Computed properties of Ba4HfNb3O12 (Im-3m)

Ba4HfNb3O12 was derived from EuZrO3 (Pm-3m) by replacing Zr by Nb, then replacing Eu by Ba, then replacing 25% of the Nb by Hf in an ordered pattern.

We optimised the atoms and lattice with plane-wave PBEsol in VASP, keeping the symmetry. For comparison we relaxed it with the machine-learned potential MACE-MPA-0.

Computing times, on virtual CPUs of a shared server
Method | k-points | One run
PBEsol (VASP) | 5×5×5 | 2.8 min on 4 CPUs
MACE-MPA-0 | n/a | 1.6 s on 1 CPU
One run is the wall time to compute the 20-atom cell from scratch, at fixed geometry with those k-points, plus any analysis of its bands, orbitals and charges, which differs between methods.

The density of states is a broadened average over interpolated bands, and can be 20% or more from the value at the Fermi level itself.

Cubic, Im-3m (No. 229), with a = 8.200 Å
O 12e (0, 0, 0.253), 12d (0, 1/4, 1/2)
Hf 2a (0, 0, 0)
Nb 6b (0, 0, 1/2)
Ba 8c (1/4, 1/4, 1/4)

At 0 K, MACE-MPA-0 finds no imaginary vibration at the zone centre. Its PBEsol energy of mixing from BaNbO3 and BaHfO3 in the Pm-3m structure is +17 meV/atom.

Property | PBEsol | MACE-MPA-0
Formation energy (eV/atom) | −3.087 | −3.043
Volume per atom (Å³) | 13.78 | 14.50
Bulk modulus (GPa) | n/a | 152
Density of states within 0.4 eV of E_F (states/eV per atom) | 0.26 | n/a

It has no band gap in PBEsol, and the states at the Fermi level are mainly Nb d.